Fe3SnCd2 (P4/mmm)

This crystal was built from Fe3GaAl2 (P4/mmm) by replacing Al by Cd, then replacing Ga by Sn.

Method
VASP relaxed the cell in PBEsol, with PBE PAW potentials (Fe, Cd, Sn_d), a 450 eV cutoff, Gaussian smearing of 0.1 eV. That geometry also served for the hybrid HSE06 (our DFT code).

Computing times, on virtual CPUs of a shared AMD EPYC server
Method | k-points | One run
PBEsol (VASP) | 13×13×3 | not given
TASK (VASP) | 13×13×3 | not given
HSE06 (our DFT code) | 11×11×3 | 1.9 min on 8 CPUs
PBEsol+DMFT (w2dynamics) | 14×14×4 | not given
One run is the wall time to compute the 6-atom cell from scratch, at fixed geometry with those k-points, plus any analysis of its bands, orbitals and charges, which differs between methods. DMFT's k-points and times are for primitive cells, which can have fewer atoms, and one run covers its bands and all the iterations of its loop.

The cell's proportions changed by 27% as it relaxed. A machine-learned potential finds that this structure, once disturbed, distorts and gains at least 18 meV per atom. The anisotropy is the energy with the spins across an axis, as a mean over such directions, less that with them along it. Here that axis is the crystal's main axis of symmetry. It is the spin-orbit part alone, with no dipolar or shape energy, for a perfectly ordered crystal at 0 K, from the magnetic force theorem on a finer k-mesh than the one listed (in the first method, 21×21×7). In tests on 17 metals, PBEsol gave the measured sign for 16, but came within a factor of two for only 10. HSE06 tends to make a metal's bands too wide and its moments too large, so a GGA is often nearer to measurement. Bulk Fe3SnCd2 was computed with parallel spins. At its relaxed geometry under PBEsol, the lower of two antiparallel starts ends within 15 meV per magnetic atom, so the true order is left open.

Properties
Method | Formation energy (eV/atom) | Spin moment per atom (μB) | Volume per atom (Å³) | Magnetocrystalline anisotropy (positive for an easy axis), in meV/atom
PBEsol | 0.363 | 1.08 | 15.34 | 0.025
HSE06 | n/a | 1.44 | n/a | n/a

It has no band gap in PBEsol, and the states at the Fermi level are mainly Fe d. It has none in HSE06 either. In our DFT code, PBEsol gives a magnetocrystalline anisotropy (positive for an easy axis) of −0.007 meV/atom. LDA in our DFT code disagrees on the magnetocrystalline anisotropy (positive for an easy axis), giving 0.106 meV/atom. r2SCAN in our DFT code has no result, as it relaxes the crystal to another structure. The machine-learned potential SevenNet-l3i5 has no result, as it relaxes the crystal to another structure. Dynamical mean-field theory (PBEsol+DMFT in w2dynamics; U = 6.6 eV and J = 0.82 eV on Fe d) describes the paramagnet at 600 K. Such results depend on U and J. The paramagnet is a metal whose carriers scatter strongly off the large moments of Fe, so no mass enhancement is given. It has unscreened d moments of up to 2.3 μB.

Stability
At 0 K, PBEsol in our DFT code finds no imaginary vibration at the zone centre, though LDA in our DFT code finds almost no stiffness against one strain. In PBEsol it is unstable against its elements.

Structure
The crystal is tetragonal, P4/mmm (No. 123), with a = 3.034 Å, c = 9.998 Å. Its sites are Cd 2h (1/2, 1/2, 0.171); Fe 1a (0, 0, 0), 2g (0, 0, 0.347); Sn 1d (1/2, 1/2, 1/2).